Relaxed structures: RuRh2Co

One point defect at a time was put into RuRh2Co: Co vacancy; Rh-on-Ru antisite; Rh vacancy. The perfect cell has 32 atoms. Its lattice was held, and the atoms relaxed.

RuRh2Co (P4/mmm), spin-polarized, relaxed in r2SCAN:
{"group": "P4/mmm", "cell": {"a": 2.676, "c": 7.336}, "sites": [["Co", "1a", 0, 0, 0], ["Rh", "2h", 0.5, 0.5, 0.2438], ["Ru", "1b", 0, 0, 0.5]]}

A neutral Co vacancy in RuRh2Co (P4/mmm), 32-atom cell, spin-polarized, relaxed in r2SCAN:
{"group": "I4/mmm", "cell": {"a": 7.57, "c": 14.672}, "sites": [["Co", "2b", 0, 0, 0.5], ["Co", "4c", 0, 0.5, 0], ["Co", "8h", 0.249, 0.249, 0.5], ["Rh", "16n", 0, 0.2495, 0.1213], ["Rh", "16n", 0, 0.2496, 0.3776], ["Ru", "4d", 0, 0.5, 0.25], ["Ru", "4e", 0, 0, 0.2474], ["Ru", "8f", 0.25, 0.25, 0.25]]}

A neutral Co vacancy in RuRh2Co (P4/mmm), 32-atom cell, spin-polarized, relaxed in PBEsol:
{"group": "I4/mmm", "cell": {"a": 7.492, "c": 14.574}, "sites": [["Co", "2b", 0, 0, 0.5], ["Co", "4c", 0, 0.5, 0], ["Co", "8h", 0.2466, 0.2466, 0.5], ["Rh", "16n", 0, 0.2493, 0.1198], ["Rh", "16n", 0, 0.2497, 0.3783], ["Ru", "4d", 0, 0.5, 0.25], ["Ru", "4e", 0, 0, 0.2475], ["Ru", "8f", 0.25, 0.25, 0.25]]}

A neutral Rh-on-Ru antisite in RuRh2Co (P4/mmm), 32-atom cell, spin-polarized, relaxed in r2SCAN:
{"group": "I4/mmm", "cell": {"a": 7.57, "c": 14.672}, "sites": [["Co", "4d", 0, 0.5, 0.25], ["Co", "4e", 0, 0, 0.2497], ["Co", "8f", 0.25, 0.25, 0.25], ["Rh", "2a", 0, 0, 0], ["Rh", "16n", 0, 0.2499, 0.3721], ["Rh", "16n", 0, 0.2507, 0.1287], ["Ru", "2b", 0, 0, 0.5], ["Ru", "4c", 0, 0.5, 0], ["Ru", "8h", 0.2485, 0.2485, 0.5]]}

A neutral Rh-on-Ru antisite in RuRh2Co (P4/mmm), 32-atom cell, spin-polarized, relaxed in PBEsol:
{"group": "I4/mmm", "cell": {"a": 7.492, "c": 14.574}, "sites": [["Co", "4d", 0, 0.5, 0.25], ["Co", "4e", 0, 0, 0.2496], ["Co", "8f", 0.25, 0.25, 0.25], ["Rh", "2a", 0, 0, 0], ["Rh", "16n", 0, 0.2499, 0.3714], ["Rh", "16n", 0, 0.2507, 0.1294], ["Ru", "2b", 0, 0, 0.5], ["Ru", "4c", 0, 0.5, 0], ["Ru", "8h", 0.2489, 0.2489, 0.5]]}

A neutral Rh vacancy in RuRh2Co (P4/mmm), 32-atom cell, spin-polarized, relaxed in r2SCAN:
{"group": "I4mm", "cell": {"a": 7.57, "c": 14.672}, "sites": [["Co", "8d", 0, 0.2473, 0.002], ["Co", "8d", 0, 0.2526, 0.4996], ["Rh", "2a", 0, 0, 0.3784], ["Rh", "2a", 0, 0, 0.6196], ["Rh", "2a", 0, 0, 0.8799], ["Rh", "4b", 0, 0.5, 0.1234], ["Rh", "4b", 0, 0.5, 0.3755], ["Rh", "8c", 0.2471, 0.2471, 0.1218], ["Rh", "8c", 0.2493, 0.2493, 0.8782], ["Ru", "8d", 0, 0.2454, 0.2493], ["Ru", "8d", 0, 0.2479, 0.7498]]}

A neutral Rh vacancy in RuRh2Co (P4/mmm), 32-atom cell, spin-polarized, relaxed in PBEsol:
{"group": "I4mm", "cell": {"a": 7.492, "c": 14.574}, "sites": [["Co", "8d", 0, 0.2451, 0.0025], ["Co", "8d", 0, 0.2507, 0.4994], ["Rh", "2a", 0, 0, 0.3782], ["Rh", "2a", 0, 0, 0.6197], ["Rh", "2a", 0, 0, 0.8797], ["Rh", "4b", 0, 0.5, 0.1215], ["Rh", "4b", 0, 0.5, 0.3771], ["Rh", "8c", 0.2475, 0.2475, 0.1208], ["Rh", "8c", 0.2495, 0.2495, 0.8792], ["Ru", "8d", 0, 0.2465, 0.249], ["Ru", "8d", 0, 0.2488, 0.7501]]}
